Relaxed structures: Rb2PdHg2Cl8

In Rb2PdHg2Cl8, a fraction x of the Hg atoms was replaced by Cd. Every composition used one cell of 13 atoms with 2 of these sites, and the atoms and the lattice relaxed.

Rb2PdHg2Cl8 (C2/m), relaxed in r2SCAN+D3(BJ)-ATM (our DFT code):
{"group": "C2/m", "cell": {"a": 11.469, "b": 6.758, "c": 9.766, "beta": 109.44}, "sites": [["Cl", "4i", 0.0833, 0, 0.6926], ["Cl", "4i", 0.1511, 0.5, 0.4966], ["Cl", "8j", 0.1333, 0.2397, 0.1352], ["Hg", "4i", 0.1333, 0, 0.4001], ["Pd", "2a", 0, 0, 0], ["Rb", "4i", 0.1033, 0.5, 0.8292]]}

Rb2PdHg2Cl8 (C2/m), relaxed in WC (SIESTA):
{"group": "C2/m", "cell": {"a": 11.657, "b": 6.634, "c": 9.501, "beta": 108.27}, "sites": [["Cl", "4i", 0.0903, 0, 0.688], ["Cl", "4i", 0.1496, 0.5, 0.4939], ["Cl", "8j", 0.1245, 0.241, 0.1461], ["Hg", "4i", 0.1315, 0, 0.4093], ["Pd", "2a", 0, 0, 0], ["Rb", "4i", 0.1135, 0.5, 0.8287]]}

Rb2PdCdHgCl8 (Cm), unstable to distortion according to a learned potential, relaxed in PBEsol (our DFT code):
{"group": "Cm", "cell": {"a": 11.526, "b": 6.698, "c": 9.488, "beta": 108.27}, "sites": [["Cd", "2a", 0.1294, 0, 0.3925], ["Cl", "2a", 0.0863, 0, 0.6714], ["Cl", "2a", 0.1555, 0.5, 0.5001], ["Cl", "2a", 0.3468, 0, 0.5083], ["Cl", "2a", 0.4076, 0.5, 0.3014], ["Cl", "4b", 0.1266, 0.2374, 0.1519], ["Cl", "4b", 0.3761, 0.262, 0.864], ["Hg", "2a", 0.3699, 0.5, 0.5835], ["Pd", "2a", 0.0003, 0, 0.0066], ["Rb", "2a", 0.1094, 0.5, 0.828], ["Rb", "2a", 0.3895, 0, 0.1766]]}

Rb2PdCdHgCl8 (Cm), unstable to distortion according to a learned potential, relaxed in r2SCAN+D3(BJ)-ATM (our DFT code):
{"group": "Cm", "cell": {"a": 11.571, "b": 6.694, "c": 9.46, "beta": 108.5}, "sites": [["Cd", "2a", 0.1309, 0, 0.3935], ["Cl", "2a", 0.0869, 0, 0.6744], ["Cl", "2a", 0.1544, 0.5, 0.4978], ["Cl", "2a", 0.3495, 0, 0.5104], ["Cl", "2a", 0.4082, 0.5, 0.2996], ["Cl", "4b", 0.1294, 0.2391, 0.1506], ["Cl", "4b", 0.3718, 0.2599, 0.8643], ["Hg", "2a", 0.3696, 0.5, 0.5836], ["Pd", "2a", 0.4997, 0.5, 0.0054], ["Rb", "2a", 0.1072, 0.5, 0.8283], ["Rb", "2a", 0.3915, 0, 0.1773]]}

Rb2PdCdHgCl8 (Cm), unstable to distortion according to a learned potential, relaxed in mBEEF (VASP):
{"group": "Cm", "cell": {"a": 11.738, "b": 6.938, "c": 10.185, "beta": 109.97}, "sites": [["Cd", "2a", 0.1369, 0, 0.3611], ["Cl", "2a", 0.0794, 0, 0.6909], ["Cl", "2a", 0.1606, 0.5, 0.5], ["Cl", "2a", 0.347, 0, 0.5019], ["Cl", "2a", 0.4218, 0.5, 0.3142], ["Cl", "4b", 0.129, 0.2336, 0.1408], ["Cl", "4b", 0.3679, 0.2659, 0.8794], ["Hg", "2a", 0.3705, 0.5, 0.589], ["Pd", "2a", 0.4969, 0.5, 0.0065], ["Rb", "2a", 0.0963, 0.5, 0.8198], ["Rb", "2a", 0.3968, 0, 0.1763]]}

Rb2PdCdHgCl8 (Cm), unstable to distortion according to a learned potential, relaxed in WC (SIESTA):
{"group": "Cm", "cell": {"a": 11.742, "b": 6.591, "c": 9.348, "beta": 108.05}, "sites": [["Cd", "2a", 0.3708, 0.5, 0.595], ["Cl", "2a", 0.0945, 0, 0.6947], ["Cl", "2a", 0.1519, 0.5, 0.4908], ["Cl", "2a", 0.3501, 0, 0.5052], ["Cl", "2a", 0.4079, 0.5, 0.3229], ["Cl", "4b", 0.1205, 0.2411, 0.1471], ["Cl", "4b", 0.3769, 0.2589, 0.844], ["Hg", "2a", 0.131, 0, 0.4178], ["Pd", "2a", 0.4995, 0.5, 0.996], ["Rb", "2a", 0.1149, 0.5, 0.8231], ["Rb", "2a", 0.3846, 0, 0.1722]]}

Rb2PdCd2Cl8 (C2/m), unstable to distortion according to a learned potential, relaxed in PBEsol (our DFT code):
{"group": "C2/m", "cell": {"a": 11.736, "b": 6.613, "c": 9.191, "beta": 107.76}, "sites": [["Cd", "4i", 0.1284, 0, 0.41], ["Cl", "4i", 0.0942, 0, 0.6824], ["Cl", "4i", 0.1545, 0.5, 0.4936], ["Cl", "8j", 0.1197, 0.2377, 0.1537], ["Pd", "2a", 0, 0, 0], ["Rb", "4i", 0.1148, 0.5, 0.8235]]}

Rb2PdCd2Cl8 (C2/m), unstable to distortion according to a learned potential, relaxed in r2SCAN+D3(BJ)-ATM (our DFT code):
{"group": "C2/m", "cell": {"a": 11.749, "b": 6.616, "c": 9.185, "beta": 107.81}, "sites": [["Cd", "4i", 0.1294, 0, 0.41], ["Cl", "4i", 0.0943, 0, 0.6843], ["Cl", "4i", 0.1523, 0.5, 0.4926], ["Cl", "8j", 0.1236, 0.2392, 0.152], ["Pd", "2a", 0, 0, 0], ["Rb", "4i", 0.113, 0.5, 0.8253]]}

Rb2PdCd2Cl8 (C2/m), unstable to distortion according to a learned potential, relaxed in mBEEF (VASP):
{"group": "C2/m", "cell": {"a": 11.888, "b": 6.916, "c": 9.472, "beta": 107.68}, "sites": [["Cd", "4i", 0.1272, 0, 0.4065], ["Cl", "4i", 0.0921, 0, 0.6797], ["Cl", "4i", 0.1586, 0.5, 0.4984], ["Cl", "8j", 0.1198, 0.2314, 0.1472], ["Pd", "2a", 0, 0, 0], ["Rb", "4i", 0.1123, 0.5, 0.8246]]}

Rb2PdCd2Cl8 (C2/m), unstable to distortion according to a learned potential, relaxed in WC (SIESTA):
{"group": "C2/m", "cell": {"a": 11.817, "b": 6.551, "c": 9.236, "beta": 107.9}, "sites": [["Cd", "4i", 0.1288, 0, 0.412], ["Cl", "4i", 0.0956, 0, 0.6838], ["Cl", "4i", 0.1524, 0.5, 0.4921], ["Cl", "8j", 0.1194, 0.2411, 0.1561], ["Pd", "2a", 0, 0, 0], ["Rb", "4i", 0.1172, 0.5, 0.8235]]}
